Relaxed structures: InGa3Se4

In InGa3Se4, one In atom in 4 was replaced by Al, Si or Sn. All runs used one cell of 32 atoms, in which the atoms and the lattice relaxed.

InGa3Se4 (P3m1), relaxed in r2SCAN+D3(BJ):
{"group": "P3m1", "cell": {"a": 3.817, "c": 16.287}, "sites": [["Ga", "1a", 0, 0, 0.5852], ["Ga", "1c", "2/3", "1/3", 0.0734], ["Ga", "1c", "2/3", "1/3", 0.9241], ["In", "1a", 0, 0, 0.425], ["Se", "1a", 0, 0, 0.1423], ["Se", "1a", 0, 0, 0.8549], ["Se", "1b", "1/3", "2/3", 0.3405], ["Se", "1b", "1/3", "2/3", 0.6546]]}

InGa3Se4 (P3m1), relaxed in rVV10:
{"group": "P3m1", "cell": {"a": 3.91, "c": 16.192}, "sites": [["Ga", "1a", 0, 0, 0.587], ["Ga", "1b", "1/3", "2/3", 0.0753], ["Ga", "1b", "1/3", "2/3", 0.9222], ["In", "1a", 0, 0, 0.4229], ["Se", "1a", 0, 0, 0.1462], ["Se", "1a", 0, 0, 0.8512], ["Se", "1c", "2/3", "1/3", 0.3367], ["Se", "1c", "2/3", "1/3", 0.6586]]}

Al substituting for In in InGa3Se4 (P3m1), 1 in 4, relaxed in r2SCAN+D3(BJ) (doubtful):
{"group": "P3m1", "cell": {"a": 7.604, "c": 16.248}, "sites": [["Al", "1a", 0, 0, 0.5861], ["Ga", "1a", 0, 0, 0.4296], ["Ga", "1c", "2/3", "1/3", 0.0758], ["Ga", "1c", "2/3", "1/3", 0.9263], ["Ga", "3d", 0.0012, 0.5006, 0.4126], ["Ga", "3d", 0.1667, 0.3334, 0.0758], ["Ga", "3d", 0.1669, 0.3337, 0.9261], ["In", "3d", 0.0076, 0.5038, 0.5723], ["Se", "1a", 0, 0, 0.1454], ["Se", "1a", 0, 0, 0.8569], ["Se", "1b", "1/3", "2/3", 0.3421], ["Se", "1b", "1/3", "2/3", 0.6626], ["Se", "3d", 0.3234, 0.1617, 0.6541], ["Se", "3d", 0.3254, 0.1627, 0.3485], ["Se", "3d", 0.5001, 0.0003, 0.1456], ["Se", "3d", 0.5002, 0.0004, 0.8565]]}

Al substituting for In in InGa3Se4 (P3m1), 1 in 4, relaxed in rVV10:
{"group": "P3m1", "cell": {"a": 7.783, "c": 16.173}, "sites": [["Al", "1a", 0, 0, 0.5887], ["Ga", "1a", 0, 0, 0.4295], ["Ga", "1c", "2/3", "1/3", 0.0776], ["Ga", "1c", "2/3", "1/3", 0.9246], ["Ga", "3d", 0.0005, 0.5002, 0.4105], ["Ga", "3d", 0.1668, 0.3336, 0.0777], ["Ga", "3d", 0.167, 0.334, 0.9244], ["In", "3d", 0.0074, 0.5037, 0.574], ["Se", "1a", 0, 0, 0.149], ["Se", "1a", 0, 0, 0.8535], ["Se", "1b", "1/3", "2/3", 0.3383], ["Se", "1b", "1/3", "2/3", 0.666], ["Se", "3d", 0.3222, 0.1611, 0.6574], ["Se", "3d", 0.3246, 0.1623, 0.3448], ["Se", "3d", 0.5002, 0.0004, 0.1494], ["Se", "3d", 0.5003, 0.0006, 0.8527]]}

Si substituting for In in InGa3Se4 (P3m1), 1 in 4, relaxed in r2SCAN+D3(BJ) (doubtful):
{"group": "P3m1", "cell": {"a": 7.622, "c": 16.152}, "sites": [["Ga", "1a", 0, 0, 0.4293], ["Ga", "1c", "2/3", "1/3", 0.0771], ["Ga", "1c", "2/3", "1/3", 0.9268], ["Ga", "3d", 0.0078, 0.5039, 0.4105], ["Ga", "3d", 0.167, 0.334, 0.0771], ["Ga", "3d", 0.1672, 0.3343, 0.9263], ["In", "3d", 0.0201, 0.5101, 0.5709], ["Se", "1a", 0, 0, 0.1462], ["Se", "1a", 0, 0, 0.8573], ["Se", "1b", "1/3", "2/3", 0.3372], ["Se", "1b", "1/3", "2/3", 0.6701], ["Se", "3d", 0.3135, 0.1568, 0.6511], ["Se", "3d", 0.3216, 0.1608, 0.3515], ["Se", "3d", 0.5003, 0.0006, 0.1472], ["Se", "3d", 0.5005, 0.001, 0.8562], ["Si", "1a", 0, 0, 0.5839]]}

Si substituting for In in InGa3Se4 (P3m1), 1 in 4, relaxed in rVV10:
{"group": "P3m1", "cell": {"a": 7.81, "c": 16.078}, "sites": [["Ga", "1a", 0, 0, 0.4268], ["Ga", "1c", "2/3", "1/3", 0.0788], ["Ga", "1c", "2/3", "1/3", 0.9248], ["Ga", "3d", 0.0061, 0.5031, 0.4085], ["Ga", "3d", 0.1672, 0.3344, 0.079], ["Ga", "3d", 0.1674, 0.3348, 0.9243], ["In", "3d", 0.0167, 0.5084, 0.5737], ["Se", "1a", 0, 0, 0.1496], ["Se", "1a", 0, 0, 0.8541], ["Se", "1b", "1/3", "2/3", 0.3335], ["Se", "1b", "1/3", "2/3", 0.6732], ["Se", "3d", 0.3096, 0.1548, 0.656], ["Se", "3d", 0.3215, 0.1608, 0.3463], ["Se", "3d", 0.5006, 0.0011, 0.1511], ["Se", "3d", 0.5008, 0.0016, 0.852], ["Si", "1a", 0, 0, 0.5864]]}

Sn substituting for In in InGa3Se4 (P3m1), 1 in 4, relaxed in r2SCAN+D3(BJ) (doubtful):
{"group": "P3m1", "cell": {"a": 7.664, "c": 16.281}, "sites": [["Ga", "1a", 0, 0, 0.4076], ["Ga", "1c", "2/3", "1/3", 0.0769], ["Ga", "1c", "2/3", "1/3", 0.9272], ["Ga", "3d", 0.1668, 0.3335, 0.927], ["Ga", "3d", 0.1669, 0.3337, 0.0765], ["Ga", "3d", 0.5013, 0.0026, 0.4127], ["In", "3d", 0.5006, 0.0012, 0.5737], ["Se", "1a", 0, 0, 0.145], ["Se", "1a", 0, 0, 0.8585], ["Se", "1b", "1/3", "2/3", 0.3467], ["Se", "1b", "1/3", "2/3", 0.6577], ["Se", "3d", 0.0001, 0.5001, 0.8584], ["Se", "3d", 0.0003, 0.5002, 0.1454], ["Se", "3d", 0.3402, 0.1701, 0.6636], ["Se", "3d", 0.3417, 0.1709, 0.3424], ["Sn", "1a", 0, 0, 0.581]]}

Sn substituting for In in InGa3Se4 (P3m1), 1 in 4, relaxed in rVV10:
{"group": "P3m1", "cell": {"a": 7.854, "c": 16.179}, "sites": [["Ga", "1a", 0, 0, 0.4044], ["Ga", "1c", "2/3", "1/3", 0.0788], ["Ga", "1c", "2/3", "1/3", 0.9252], ["Ga", "3d", 0.1667, 0.3335, 0.925], ["Ga", "3d", 0.1668, 0.3337, 0.0785], ["Ga", "3d", 0.5009, 0.0019, 0.4112], ["In", "3d", 0.0005, 0.5003, 0.5763], ["Se", "1a", 0, 0, 0.1489], ["Se", "1a", 0, 0, 0.8546], ["Se", "1b", "1/3", "2/3", 0.3424], ["Se", "1b", "1/3", "2/3", 0.663], ["Se", "3d", 0.0002, 0.5001, 0.8545], ["Se", "3d", 0.0005, 0.5002, 0.1492], ["Se", "3d", 0.3396, 0.1698, 0.6671], ["Se", "3d", 0.3429, 0.1715, 0.3385], ["Sn", "1a", 0, 0, 0.5822]]}
